Relaxed structures: Li3PO4

In Li3PO4, every Li atom was replaced by Na or Ag. Each began in the structure of Li3PO4, and the atoms and the lattice relaxed within its symmetry.

Li3PO4 (I-42m), relaxed in HSE06 (our DFT code):
{"group": "I-42m", "cell": {"a": 4.326, "c": 8.211}, "sites": [["Li", "2a", 0, 0, 0], ["Li", "4d", 0, 0.5, 0.25], ["O", "8i", 0.2057, 0.2057, 0.6088], ["P", "2b", 0, 0, 0.5]]}

Li3PO4 (I-42m), relaxed in LDA (Quantum ESPRESSO):
{"group": "I-42m", "cell": {"a": 4.249, "c": 8.099}, "sites": [["Li", "2a", 0, 0, 0], ["Li", "4d", 0, 0.5, 0.25], ["O", "8i", 0.2098, 0.2098, 0.6103], ["P", "2b", 0, 0, 0.5]]}

Li3PO4 (I-42m), relaxed in MS2 (VASP):
{"group": "I-42m", "cell": {"a": 4.297, "c": 8.17}, "sites": [["Li", "2a", 0, 0, 0], ["Li", "4d", 0, 0.5, 0.25], ["O", "8i", 0.2076, 0.2076, 0.6095], ["P", "2b", 0, 0, 0.5]]}

Li3PO4 (I-42m), relaxed in SCAN+rVV10 (VASP):
{"group": "I-42m", "cell": {"a": 4.295, "c": 8.123}, "sites": [["Li", "2a", 0, 0, 0], ["Li", "4d", 0, 0.5, 0.25], ["O", "8i", 0.2071, 0.2071, 0.6097], ["P", "2b", 0, 0, 0.5]]}

Na3PO4 (I-42m), relaxed in HSE06 (our DFT code):
{"group": "I-42m", "cell": {"a": 4.912, "c": 9.037}, "sites": [["Na", "2a", 0, 0, 0], ["Na", "4d", 0, 0.5, 0.25], ["O", "8i", 0.1822, 0.1822, 0.5984], ["P", "2b", 0, 0, 0.5]]}

Na3PO4 (I-42m), relaxed in LDA (Quantum ESPRESSO):
{"group": "I-42m", "cell": {"a": 4.819, "c": 8.955}, "sites": [["Na", "2a", 0, 0, 0], ["Na", "4d", 0, 0.5, 0.25], ["O", "8i", 0.186, 0.186, 0.5993], ["P", "2b", 0, 0, 0.5]]}

Na3PO4 (I-42m), relaxed in SCAN+rVV10 (VASP):
{"group": "I-42m", "cell": {"a": 4.845, "c": 8.975}, "sites": [["Na", "2a", 0, 0, 0], ["Na", "4d", 0, 0.5, 0.25], ["O", "8i", 0.1846, 0.1846, 0.5989], ["P", "2b", 0, 0, 0.5]]}

Ag3PO4 (I-42m), unstable to distortion according to a learned potential, relaxed in HSE06 (our DFT code):
{"group": "I-42m", "cell": {"a": 4.924, "c": 9.646}, "sites": [["Ag", "2a", 0, 0, 0], ["Ag", "4d", 0, 0.5, 0.25], ["O", "8i", 0.1811, 0.1811, 0.5924], ["P", "2b", 0, 0, 0.5]]}

Ag3PO4 (I-42m), unstable to distortion according to a learned potential, relaxed in LDA (Quantum ESPRESSO):
{"group": "I-42m", "cell": {"a": 4.76, "c": 9.462}, "sites": [["Ag", "2a", 0, 0, 0], ["Ag", "4d", 0, 0.5, 0.25], ["O", "8i", 0.1873, 0.1873, 0.5942], ["P", "2b", 0, 0, 0.5]]}

Ag3PO4 (I-42m), unstable to distortion according to a learned potential, relaxed in MS2 (VASP):
{"group": "I-42m", "cell": {"a": 4.861, "c": 9.632}, "sites": [["Ag", "2a", 0, 0, 0], ["Ag", "4d", 0, 0.5, 0.25], ["O", "8i", 0.1837, 0.1837, 0.5927], ["P", "2b", 0, 0, 0.5]]}

Ag3PO4 (I-42m), unstable to distortion according to a learned potential, relaxed in SCAN+rVV10 (VASP):
{"group": "I-42m", "cell": {"a": 4.827, "c": 9.608}, "sites": [["Ag", "2a", 0, 0, 0], ["Ag", "4d", 0, 0.5, 0.25], ["O", "8i", 0.1841, 0.1841, 0.5927], ["P", "2b", 0, 0, 0.5]]}
